Relaxed structures: Sn6SiO8

In Sn6SiO8, one Sn atom in 12 was replaced by Ti, Zn or Se. All runs used one cell of 30 atoms, in which the atoms and the lattice relaxed.

Sn6SiO8 (I-4m2), relaxed in r2SCAN+D3(BJ):
{"group": "I-4m2", "cell": {"a": 7.279, "c": 10.292}, "sites": [["O", "8i", 0, 0.2089, 0.8955], ["O", "8i", 0, 0.3152, 0.1576], ["Si", "2c", 0, 0.5, 0.25], ["Sn", "4e", 0, 0, 0.2423], ["Sn", "8g", 0.2423, 0.2423, 0]]}

Ti substituting for Sn in Sn6SiO8 (I-4m2), 1 in 12, spin-polarized, relaxed in r2SCAN:
{"group": "Pmm2", "cell": {"a": 6.993, "b": 7.319, "c": 10.642}, "sites": [["O", "2e", 0.2099, 0, 0.0995], ["O", "2e", 0.2941, 0, 0.811], ["O", "2f", 0.1885, 0.5, 0.3408], ["O", "2f", 0.2843, 0.5, 0.6004], ["O", "2g", 0, 0.2187, 0.8996], ["O", "2g", 0, 0.3163, 0.1594], ["O", "2h", 0.5, 0.1858, 0.6457], ["O", "2h", 0.5, 0.2891, 0.3971], ["Si", "1b", 0, 0.5, 0.2507], ["Si", "1c", 0.5, 0, 0.734], ["Sn", "1a", 0, 0, 0.2392], ["Sn", "1d", 0.5, 0.5, 0.2672], ["Sn", "1d", 0.5, 0.5, 0.734], ["Sn", "4i", 0.2514, 0.2551, 0.0116], ["Sn", "4i", 0.2517, 0.2542, 0.5029], ["Ti", "1a", 0, 0, 0.8098]]}

Ti substituting for Sn in Sn6SiO8 (I-4m2), 1 in 12, spin-polarized, relaxed in PBEsol:
{"group": "Pmm2", "cell": {"a": 6.951, "b": 7.28, "c": 10.558}, "sites": [["O", "2e", 0.216, 0, 0.103], ["O", "2e", 0.2925, 0, 0.8143], ["O", "2f", 0.1897, 0.5, 0.3413], ["O", "2f", 0.2801, 0.5, 0.6011], ["O", "2g", 0, 0.2181, 0.8985], ["O", "2g", 0, 0.3146, 0.158], ["O", "2h", 0.5, 0.1872, 0.6466], ["O", "2h", 0.5, 0.284, 0.393], ["Si", "1b", 0, 0.5, 0.2498], ["Si", "1c", 0.5, 0, 0.7355], ["Sn", "1a", 0, 0, 0.2429], ["Sn", "1d", 0.5, 0.5, 0.2644], ["Sn", "1d", 0.5, 0.5, 0.7349], ["Sn", "4i", 0.2488, 0.2524, 0.501], ["Sn", "4i", 0.2552, 0.2551, 0.0116], ["Ti", "1a", 0, 0, 0.8104]]}

Ti substituting for Sn in Sn6SiO8 (I-4m2), 1 in 12, spin-polarized, relaxed in r2SCAN+D3(BJ):
{"group": "Pmm2", "cell": {"a": 6.961, "b": 7.268, "c": 10.571}, "sites": [["O", "2e", 0.2113, 0, 0.1003], ["O", "2e", 0.2942, 0, 0.813], ["O", "2f", 0.189, 0.5, 0.3416], ["O", "2f", 0.2834, 0.5, 0.6003], ["O", "2g", 0, 0.2213, 0.8992], ["O", "2g", 0, 0.3154, 0.1597], ["O", "2h", 0.5, 0.1864, 0.646], ["O", "2h", 0.5, 0.2869, 0.3952], ["Si", "1b", 0, 0.5, 0.251], ["Si", "1c", 0.5, 0, 0.735], ["Sn", "1a", 0, 0, 0.2406], ["Sn", "1d", 0.5, 0.5, 0.2654], ["Sn", "1d", 0.5, 0.5, 0.7346], ["Sn", "4i", 0.2508, 0.2531, 0.5017], ["Sn", "4i", 0.2533, 0.2562, 0.0114], ["Ti", "1a", 0, 0, 0.8104]]}

Zn substituting for Sn in Sn6SiO8 (I-4m2), 1 in 12, relaxed in r2SCAN:
{"group": "Pmm2", "cell": {"a": 7.308, "b": 7.376, "c": 10.07}, "sites": [["O", "2e", 0.1997, 0, 0.0977], ["O", "2e", 0.3123, 0, 0.8394], ["O", "2f", 0.1846, 0.5, 0.3448], ["O", "2f", 0.2931, 0.5, 0.6089], ["O", "2g", 0, 0.2258, 0.8809], ["O", "2g", 0, 0.3158, 0.1574], ["O", "2h", 0.5, 0.1847, 0.6569], ["O", "2h", 0.5, 0.2923, 0.3965], ["Si", "1b", 0, 0.5, 0.2502], ["Si", "1c", 0.5, 0, 0.7489], ["Sn", "1a", 0, 0, 0.243], ["Sn", "1d", 0.5, 0.5, 0.2566], ["Sn", "1d", 0.5, 0.5, 0.75], ["Sn", "4i", 0.2399, 0.2417, 0.9932], ["Sn", "4i", 0.2586, 0.2598, 0.5044], ["Zn", "1a", 0, 0, 0.7964]]}

Zn substituting for Sn in Sn6SiO8 (I-4m2), 1 in 12, relaxed in PBEsol:
{"group": "Pmm2", "cell": {"a": 7.258, "b": 7.322, "c": 10.039}, "sites": [["O", "2e", 0.204, 0, 0.1003], ["O", "2e", 0.3108, 0, 0.8409], ["O", "2f", 0.1864, 0.5, 0.3447], ["O", "2f", 0.2885, 0.5, 0.6095], ["O", "2g", 0, 0.2307, 0.8795], ["O", "2g", 0, 0.3139, 0.1567], ["O", "2h", 0.5, 0.1863, 0.6564], ["O", "2h", 0.5, 0.2875, 0.3933], ["Si", "1b", 0, 0.5, 0.2499], ["Si", "1c", 0.5, 0, 0.7493], ["Sn", "1a", 0, 0, 0.2453], ["Sn", "1d", 0.5, 0.5, 0.2543], ["Sn", "1d", 0.5, 0.5, 0.7498], ["Sn", "4i", 0.2422, 0.2442, 0.9941], ["Sn", "4i", 0.2564, 0.2575, 0.503], ["Zn", "1a", 0, 0, 0.8003]]}

Zn substituting for Sn in Sn6SiO8 (I-4m2), 1 in 12, relaxed in r2SCAN+D3(BJ):
{"group": "Pmm2", "cell": {"a": 7.272, "b": 7.335, "c": 9.958}, "sites": [["O", "2e", 0.2012, 0, 0.0997], ["O", "2e", 0.3114, 0, 0.8397], ["O", "2f", 0.1853, 0.5, 0.3455], ["O", "2f", 0.2914, 0.5, 0.6106], ["O", "2g", 0, 0.226, 0.8787], ["O", "2g", 0, 0.3149, 0.1571], ["O", "2h", 0.5, 0.1856, 0.6566], ["O", "2h", 0.5, 0.2905, 0.3953], ["Si", "1b", 0, 0.5, 0.2503], ["Si", "1c", 0.5, 0, 0.7491], ["Sn", "1a", 0, 0, 0.2459], ["Sn", "1d", 0.5, 0.5, 0.2544], ["Sn", "1d", 0.5, 0.5, 0.7528], ["Sn", "4i", 0.2402, 0.2422, 0.9928], ["Sn", "4i", 0.2575, 0.2588, 0.5048], ["Zn", "1a", 0, 0, 0.7908]]}

Se substituting for Sn in Sn6SiO8 (I-4m2), 1 in 12, relaxed in r2SCAN:
{"group": "Pmm2", "cell": {"a": 7.306, "b": 7.947, "c": 9.427}, "sites": [["O", "2e", 0.1832, 0, 0.1352], ["O", "2e", 0.3119, 0, 0.8467], ["O", "2f", 0.1859, 0.5, 0.3333], ["O", "2f", 0.2985, 0.5, 0.6158], ["O", "2g", 0, 0.1908, 0.8861], ["O", "2g", 0, 0.3346, 0.1319], ["O", "2h", 0.5, 0.1767, 0.656], ["O", "2h", 0.5, 0.3073, 0.3849], ["Se", "1a", 0, 0, 0.2651], ["Si", "1b", 0, 0.5, 0.2352], ["Si", "1c", 0.5, 0, 0.7494], ["Sn", "1a", 0, 0, 0.7355], ["Sn", "1d", 0.5, 0.5, 0.2345], ["Sn", "1d", 0.5, 0.5, 0.769], ["Sn", "4i", 0.2332, 0.2281, 0.0075], ["Sn", "4i", 0.26, 0.2749, 0.5003]]}

Se substituting for Sn in Sn6SiO8 (I-4m2), 1 in 12, relaxed in PBEsol:
{"group": "Pmm2", "cell": {"a": 7.241, "b": 7.957, "c": 9.276}, "sites": [["O", "2e", 0.1861, 0, 0.139], ["O", "2e", 0.3096, 0, 0.8473], ["O", "2f", 0.1884, 0.5, 0.3347], ["O", "2f", 0.295, 0.5, 0.6208], ["O", "2g", 0, 0.1941, 0.8811], ["O", "2g", 0, 0.3328, 0.1322], ["O", "2h", 0.5, 0.1779, 0.6552], ["O", "2h", 0.5, 0.3043, 0.381], ["Se", "1a", 0, 0, 0.271], ["Si", "1b", 0, 0.5, 0.235], ["Si", "1c", 0.5, 0, 0.7482], ["Sn", "1a", 0, 0, 0.7292], ["Sn", "1d", 0.5, 0.5, 0.2297], ["Sn", "1d", 0.5, 0.5, 0.7763], ["Sn", "4i", 0.2361, 0.2275, 0.0063], ["Sn", "4i", 0.2571, 0.2754, 0.5007]]}

Se substituting for Sn in Sn6SiO8 (I-4m2), 1 in 12, relaxed in r2SCAN+D3(BJ):
{"group": "Pmm2", "cell": {"a": 7.261, "b": 7.939, "c": 9.277}, "sites": [["O", "2e", 0.184, 0, 0.1368], ["O", "2e", 0.311, 0, 0.8474], ["O", "2f", 0.1869, 0.5, 0.3343], ["O", "2f", 0.2979, 0.5, 0.6194], ["O", "2g", 0, 0.1916, 0.8826], ["O", "2g", 0, 0.334, 0.1316], ["O", "2h", 0.5, 0.1771, 0.6557], ["O", "2h", 0.5, 0.3067, 0.383], ["Se", "1a", 0, 0, 0.2691], ["Si", "1b", 0, 0.5, 0.2351], ["Si", "1c", 0.5, 0, 0.749], ["Sn", "1a", 0, 0, 0.7299], ["Sn", "1d", 0.5, 0.5, 0.2308], ["Sn", "1d", 0.5, 0.5, 0.7756], ["Sn", "4i", 0.2345, 0.2275, 0.0063], ["Sn", "4i", 0.2589, 0.2755, 0.501]]}
